Relaxed structures: LiZn2AlO4

In LiZn2AlO4, every Li atom was replaced by Na or K. Each began in the structure of LiZn2AlO4, and the atoms and the lattice relaxed within its symmetry.

LiZn2AlO4 (I-42m), relaxed in LDA (GPAW):
{"group": "I-42m", "cell": {"a": 4.436, "c": 8.563}, "sites": [["Al", "2b", 0, 0, 0.5], ["Li", "2a", 0, 0, 0], ["O", "8i", 0.231, 0.231, 0.6186], ["Zn", "4d", 0, 0.5, 0.25]]}

LiZn2AlO4 (I-42m), relaxed in r2SCAN+D4 (VASP):
{"group": "I-42m", "cell": {"a": 4.474, "c": 8.668}, "sites": [["Al", "2b", 0, 0, 0.5], ["Li", "2a", 0, 0, 0], ["O", "8i", 0.2295, 0.2295, 0.6164], ["Zn", "4d", 0, 0.5, 0.25]]}

LiZn2AlO4 (I-42m), relaxed in LC-ωPBE (VASP):
{"group": "I-42m", "cell": {"a": 4.485, "c": 8.653}, "sites": [["Al", "2b", 0, 0, 0.5], ["Li", "2a", 0, 0, 0], ["O", "8i", 0.2281, 0.2281, 0.6173], ["Zn", "4d", 0, 0.5, 0.25]]}

LiZn2AlO4 (I-42m), relaxed in HSE06 (VASP):
{"group": "I-42m", "cell": {"a": 4.507, "c": 8.699}, "sites": [["Al", "2b", 0, 0, 0.5], ["Li", "2a", 0, 0, 0], ["O", "8i", 0.2279, 0.2279, 0.6166], ["Zn", "4d", 0, 0.5, 0.25]]}

NaZn2AlO4 (I-42m), relaxed in r2SCAN (VASP):
{"group": "I-42m", "cell": {"a": 4.832, "c": 8.068}, "sites": [["Al", "2b", 0, 0, 0.5], ["Na", "2a", 0, 0, 0], ["O", "8i", 0.2095, 0.2095, 0.6281], ["Zn", "4d", 0, 0.5, 0.25]]}

NaZn2AlO4 (I-42m), relaxed in PBEsol (Quantum ESPRESSO):
{"group": "I-42m", "cell": {"a": 4.836, "c": 8.072}, "sites": [["Al", "2b", 0, 0, 0.5], ["Na", "2a", 0, 0, 0], ["O", "8i", 0.2098, 0.2098, 0.6293], ["Zn", "4d", 0, 0.5, 0.25]]}

NaZn2AlO4 (I-42m), relaxed in LDA (GPAW):
{"group": "I-42m", "cell": {"a": 4.747, "c": 8.042}, "sites": [["Al", "2b", 0, 0, 0.5], ["Na", "2a", 0, 0, 0], ["O", "8i", 0.2117, 0.2117, 0.6301], ["Zn", "4d", 0, 0.5, 0.25]]}

NaZn2AlO4 (I-42m), relaxed in r2SCAN+D4 (VASP):
{"group": "I-42m", "cell": {"a": 4.83, "c": 8.0}, "sites": [["Al", "2b", 0, 0, 0.5], ["Na", "2a", 0, 0, 0], ["O", "8i", 0.2098, 0.2098, 0.6282], ["Zn", "4d", 0, 0.5, 0.25]]}

NaZn2AlO4 (I-42m), relaxed in HSE06 (VASP):
{"group": "I-42m", "cell": {"a": 4.823, "c": 8.21}, "sites": [["Al", "2b", 0, 0, 0.5], ["Na", "2a", 0, 0, 0], ["O", "8i", 0.2086, 0.2086, 0.6276], ["Zn", "4d", 0, 0.5, 0.25]]}

KZn2AlO4 (I-42m), relaxed in PBEsol (Quantum ESPRESSO):
{"group": "I-42m", "cell": {"a": 5.139, "c": 7.473}, "sites": [["Al", "2b", 0, 0, 0.5], ["K", "2a", 0, 0, 0], ["O", "8i", 0.1933, 0.1933, 0.6455], ["Zn", "4d", 0, 0.5, 0.25]]}

KZn2AlO4 (I-42m), relaxed in LDA (GPAW):
{"group": "I-42m", "cell": {"a": 5.069, "c": 7.378}, "sites": [["Al", "2b", 0, 0, 0.5], ["K", "2a", 0, 0, 0], ["O", "8i", 0.1942, 0.1942, 0.6474], ["Zn", "4d", 0, 0.5, 0.25]]}

KZn2AlO4 (I-42m), relaxed in r2SCAN+D4 (VASP):
{"group": "I-42m", "cell": {"a": 5.156, "c": 7.397}, "sites": [["Al", "2b", 0, 0, 0.5], ["K", "2a", 0, 0, 0], ["O", "8i", 0.1917, 0.1917, 0.6457], ["Zn", "4d", 0, 0.5, 0.25]]}

KZn2AlO4 (I-42m), relaxed in LC-ωPBE (VASP):
{"group": "I-42m", "cell": {"a": 5.126, "c": 7.528}, "sites": [["Al", "2b", 0, 0, 0.5], ["K", "2a", 0, 0, 0], ["O", "8i", 0.1916, 0.1916, 0.6446], ["Zn", "4d", 0, 0.5, 0.25]]}

KZn2AlO4 (I-42m), relaxed in HSE06 (VASP):
{"group": "I-42m", "cell": {"a": 5.139, "c": 7.645}, "sites": [["Al", "2b", 0, 0, 0.5], ["K", "2a", 0, 0, 0], ["O", "8i", 0.1915, 0.1915, 0.6429], ["Zn", "4d", 0, 0.5, 0.25]]}
